Crystal record: Sc4AlSeS2 (P2/m)

This crystal was modelled from Sc4GaSeS2 (P2/m) by replacing Ga by Al.

How was it computed?
The geometry is from r2SCAN (our DFT code, 500 eV cutoff) under symmetry constraints. Values from the hybrid HSE06 (our DFT code) and PBEsol (our DFT code) follow a separate relaxation.

Computing times, on virtual CPUs of a shared Intel Xeon server
Method | k-points | One run
r2SCAN (our DFT code) | 7×11×7 | 2.8 min on 1 CPU
PBEsol (our DFT code) | 7×11×7 | 2 min on 1 CPU
r2SCAN+rVV10 (our DFT code) | 7×11×7 | 1.8 min on 1 CPU
HSE06 (our DFT code) | 6×9×6 | 75 s on 6 CPUs
HSE12s (our DFT code) | 6×9×6 | 89 s on 6 CPUs
One run is the wall time to compute the 8-atom cell from scratch, at fixed geometry with those k-points, plus any analysis of its bands, orbitals and charges, which differs between methods.

The formation energy's elemental references include the S8 molecule. HSE06 tends to make a metal's bands too wide and its moments too large, so a GGA is often nearer to measurement. The density of states is a broadened average over interpolated bands, and can be 20% or more from the value at the Fermi level itself.

Where are the atoms?
{"space_group": "P2/m (No. 10)", "abc_angstrom": [6.667, 3.676, 6.695], "angles": [90, 108.29, 90], "sites": [["S", "1f", 0, 0.5, 0.5], ["S", "1g", 0.5, 0, 0.5], ["Sc", "2m", 0.2383, 0, 0.7372], ["Sc", "2n", 0.2578, 0.5, 0.265], ["Al", "1a", 0, 0, 0], ["Se", "1e", 0.5, 0.5, 0]]}

What does the calculation predict?
Property | Method and value
Formation energy (eV/atom) | r2SCAN gives −1.556, HSE06 gives −1.496, PBEsol gives −1.445
Volume per atom (Å³) | r2SCAN gives 19.47, HSE06 gives 19.31, PBEsol gives 18.70
Bulk modulus (GPa) | r2SCAN gives 84, PBEsol gives 89
Density of states at E_F (states/eV per atom) | r2SCAN gives 0.41, HSE06 gives 0.34, PBEsol gives 0.44

It has no band gap in r2SCAN, and the states at the Fermi level are mainly Sc d. It has none in HSE06 or HSE12s either. VdW-DF2 in the program VASP disagrees on the volume per atom, giving 20.89 Å³.

What is known of its stability?
At 0 K, PBEsol finds no imaginary vibration at the zone centre.